Relaxed structures: LaIr3GeSi

Biaxial strain was applied to LaIr3GeSi in the (0001) plane. Positive strain is tensile. The atoms and the rest of the lattice relaxed, so that the only stress is the imposed one.

LaIr3GeSi (P6/mmm), -1.5% biaxial strain in the (0001) plane, relaxed in PBEsol (VASP):
{"group": "P6/mmm", "cell": {"a": 5.519, "c": 7.579}, "sites": [["Ge", "2d", "1/3", "2/3", 0.5], ["Ir", "6i", 0, 0.5, 0.2417], ["La", "1a", 0, 0, 0], ["La", "1b", 0, 0, 0.5], ["Si", "2c", "1/3", "2/3", 0]]}

LaIr3GeSi (P6/mmm), -3% biaxial strain in the (0001) plane, relaxed in PBEsol (VASP):
{"group": "P6/mmm", "cell": {"a": 5.435, "c": 7.666}, "sites": [["Ge", "2d", "1/3", "2/3", 0.5], ["Ir", "6i", 0, 0.5, 0.2417], ["La", "1a", 0, 0, 0], ["La", "1b", 0, 0, 0.5], ["Si", "2c", "1/3", "2/3", 0]]}

LaIr3GeSi (P6/mmm), -4.5% biaxial strain in the (0001) plane, relaxed in PBEsol (VASP):
{"group": "P6/mmm", "cell": {"a": 5.351, "c": 7.757}, "sites": [["Ge", "2d", "1/3", "2/3", 0.5], ["Ir", "6i", 0, 0.5, 0.2415], ["La", "1a", 0, 0, 0], ["La", "1b", 0, 0, 0.5], ["Si", "2c", "1/3", "2/3", 0]]}

LaIr3GeSi (P6/mmm), -4.5% biaxial strain in the (0001) plane, other dimensions held, relaxed in PBEsol (VASP):
{"group": "P6/mmm", "cell": {"a": 5.351, "c": 7.503}, "sites": [["Ge", "2d", "1/3", "2/3", 0.5], ["Ir", "6i", 0, 0.5, 0.2423], ["La", "1a", 0, 0, 0], ["La", "1b", 0, 0, 0.5], ["Si", "2c", "1/3", "2/3", 0]]}
